Tetragonal GeSc2Se4 from first principles

This crystal was built from GeSb2Se4 (I-4m2; itself made from GeSb2Te4 by substitution) by replacing Sb by Sc.

GPAW relaxed the cell in PBE, with GPAW's PBE PAW data sets, plane waves to 550 eV, Gaussian smearing of 0.1 eV. A copy was also relaxed with the machine-learned potential MACE-MPA-0.

Computing times, on virtual CPUs of a shared server
Method | k-points | One run
PBE (GPAW) | 9×9×9 | 11 min on 4 CPUs
MACE-MPA-0 | n/a | under 1 s on 1 CPU
One run is the wall time to compute the 7-atom cell from scratch, at fixed geometry with those k-points, plus any analysis of its bands, orbitals and charges, which differs between methods.

Band gap (eV): PBE gives 0.53
Formation energy (eV/atom): PBE gives −1.204, MACE-MPA-0 gives −1.202
Volume per atom (Å³): PBE gives 23.73, MACE-MPA-0 gives 23.95

In PBE the gap is indirect; the valence edge is mainly Se p; the conduction edge is mainly Sc d. Local-orbital LDA in the program CP2K disagrees on the band gap, giving 0.28 eV.

At 0 K, MACE-MPA-0 finds it unstable, with imaginary vibration at the zone centre (down to 31i cm⁻¹).

The crystal is tetragonal, I-4m2 (No. 119), with a = 5.508 Å, c = 10.950 Å. Its sites are Ge 2a (0, 0, 0); Se 4f (1/2, 0, 0.0040), 4e (0, 0, 0.2570); Sc 2b (0, 0, 1/2), 2d (1/2, 0, 1/4). Sc has 6 Se at 2.66 to 2.76 Å; Ge has 6 Se at 2.75 to 2.81 Å.